Crystal record: AgCuCdSnTe4 (I-4)

This crystal was modelled from AgCuZnSnTe4 (I-4) by replacing Zn by Cd.

How was it computed?
Structure relaxed by r2SCAN in our DFT code. Also run on that structure: the hybrid HSE06 (VASP). Relaxed separately: PBEsol (our DFT code) and the machine-learned potential MACE-MPA-0.

Computing times, on virtual CPUs of a shared AMD EPYC server
Method | k-points | One run
r2SCAN (our DFT code) | 8×8×8 | 3.8 min on 2 CPUs
PBEsol (our DFT code) | 8×8×8 | 3.5 min on 1 CPU
r2SCAN (our DFT code, second run) | 8×8×8 | 2.7 min on 1 CPU
HSE06 (VASP) | 4×4×4 | not given
r2SCAN0 (our DFT code) | 3×3×3 | 2.6 min on 2 CPUs
MACE-MPA-0 | n/a | under 1 s on 1 CPU
One run is the wall time to compute the 8-atom cell from scratch, at fixed geometry with those k-points, plus any analysis of its bands, orbitals and charges, which differs between methods. Semilocal runs correct the energies, forces and stresses of r2SCAN0 (our DFT code) for a coarse k-mesh, and a single run's time leaves them out.

Spin-orbit coupling is left out of the properties listed below, though the crystal holds Te.

Where are the atoms?
The crystal is tetragonal (I-4). Its primitive cell in POSCAR format:
AgCuCdSnTe4
1.0
-3.1956 3.1956 6.2706
3.1956 -3.1956 6.2706
3.1956 3.1956 -6.2706
Cu Cd Ag Sn Te
1 1 1 1 4
Direct
0.5 0.5 0
0.25 0.75 0.5
0 0 0
0.75 0.25 0.5
0.1457 0.6182 0.9927
0.3818 0.3745 0.5275
0.6255 0.153 0.0073
0.847 0.8543 0.4725

Cd has 4 Te at 2.86 Å; Cu has 4 Te at 2.57 Å; Ag has 4 Te at 2.78 Å.

What does the calculation predict?
Property | r2SCAN | HSE06 | PBEsol | MACE-MPA-0
Band gap (eV) | 0.11 | 0.58 | 0.00 | n/a
Formation energy (eV/atom) | −0.272 | n/a | −0.163 | −0.253
Volume per atom (Å³) | 32.02 | n/a | 31.05 | 33.05
Bulk modulus (GPa) | n/a | n/a | n/a | 37
Highest TO phonon at Γ (cm⁻¹) | 182 | n/a | 181 | 165

The r2SCAN gap is so narrow that the bands may be crossed or inverted. r2SCAN0 typically makes a semiconductor's gap 0.7 eV too wide. The hybrid r2SCAN0 in our DFT code disagrees on the band gap, giving 1.51 eV.

What is known of its stability?
At 0 K, r2SCAN finds no imaginary vibration at the zone centre.